Relaxed structures: CsZnInCl6

In CsZnInCl6, a fraction x of the Cl atoms was replaced by Br. Every composition used one cell of 9 atoms with 6 of these sites, and the atoms and the lattice relaxed.

CsZnInCl6 (P312), relaxed in LDA (SIESTA):
{"group": "P312", "cell": {"a": 6.361, "c": 7.6}, "sites": [["Cl", "6l", 0.0095, 0.3709, 0.3116], ["Cs", "1a", 0, 0, 0], ["In", "1f", "2/3", "1/3", 0.5], ["Zn", "1d", "1/3", "2/3", 0.5]]}

CsZnInBr2Cl4 (C2), relaxed in PBEsol (our DFT code):
{"group": "C2", "cell": {"a": 6.67, "b": 11.157, "c": 7.884, "beta": 94.16}, "sites": [["Br", "4c", 0.2051, 0.8154, 0.7051], ["Cl", "4c", 0.1431, 0.4899, 0.6782], ["Cl", "4c", 0.1936, 0.1814, 0.6722], ["Cs", "2a", 0, 0.0357, 0], ["In", "2b", 0, 0.663, 0.5], ["Zn", "2b", 0, 0.3278, 0.5]]}

CsZnInBr4Cl2 (C2), relaxed in PBEsol (our DFT code):
{"group": "C2", "cell": {"a": 6.566, "b": 11.765, "c": 8.008, "beta": 93.82}, "sites": [["Br", "4c", 0.1223, 0.5006, 0.3082], ["Br", "4c", 0.16, 0.8103, 0.3022], ["Cl", "4c", 0.1788, 0.1808, 0.3311], ["Cs", "2a", 0, 0.0241, 0], ["In", "2b", 0, 0.3304, 0.5], ["Zn", "2b", 0, 0.6622, 0.5]]}

CsZnInBr4Cl2 (C2), relaxed in r2SCAN (our DFT code):
{"group": "C2", "cell": {"a": 6.598, "b": 11.857, "c": 8.148, "beta": 94.12}, "sites": [["Br", "4c", 0.123, 0.4993, 0.3106], ["Br", "4c", 0.1601, 0.8109, 0.3035], ["Cl", "4c", 0.1775, 0.1805, 0.3349], ["Cs", "2a", 0, 0.0261, 0], ["In", "2b", 0, 0.3306, 0.5], ["Zn", "2b", 0, 0.662, 0.5]]}

CsZnInBr4Cl2 (C2), relaxed in LDA (SIESTA):
{"group": "C2", "cell": {"a": 6.406, "b": 11.725, "c": 7.825, "beta": 95.36}, "sites": [["Br", "4c", 0.1195, 0.501, 0.3004], ["Br", "4c", 0.1483, 0.8108, 0.2955], ["Cl", "4c", 0.1689, 0.179, 0.3286], ["Cs", "2a", 0, 0.0241, 0], ["In", "2b", 0, 0.3333, 0.5], ["Zn", "2b", 0, 0.6609, 0.5]]}

CsZnInBr5Cl (P1), relaxed in PBEsol (our DFT code):
9
Lattice="6.7153 0.0759 0.0626 -3.2919 5.8214 0.0974 0.0745 0.177 8.0812" pbc="T T T"
Br -1.078 2.21 2.593
Br 2.188 3.912 2.63
Br -0.853 5.902 2.693
In 3.408 2.061 4.117
Zn 0.074 3.958 4.148
Cl 1.272 2.309 5.498
Br 4.692 3.777 5.734
Br 0.915 5.847 5.759
Cs 0.156 0.32 7.972

CsZnInBr5Cl (P1), relaxed in r2SCAN (our DFT code):
9
Lattice="6.7643 0.0829 0.0651 -3.3104 5.8588 0.1085 0.0767 0.1922 8.2212" pbc="T T T"
Br 2.46 0.098 2.664
Br -1.092 2.223 2.662
Br 2.218 3.941 2.697
In 3.436 2.085 4.196
Zn 0.078 3.992 4.225
Cl 1.282 2.324 5.568
Br 4.713 3.817 5.82
Br 0.934 5.902 5.852
Cs 0.169 0.346 8.117

CsZnInBr6 (P312), relaxed in PBEsol (our DFT code):
{"group": "P312", "cell": {"a": 6.801, "c": 8.168}, "sites": [["Br", "6l", 0.0089, 0.3704, 0.3142], ["Cs", "1a", 0, 0, 0], ["In", "1f", "2/3", "1/3", 0.5], ["Zn", "1d", "1/3", "2/3", 0.5]]}

CsZnInBr6 (P312), relaxed in r2SCAN (our DFT code):
{"group": "P312", "cell": {"a": 6.852, "c": 8.311}, "sites": [["Br", "6l", 0.0073, 0.3689, 0.3168], ["Cs", "1a", 0, 0, 0], ["In", "1f", "2/3", "1/3", 0.5], ["Zn", "1d", "1/3", "2/3", 0.5]]}
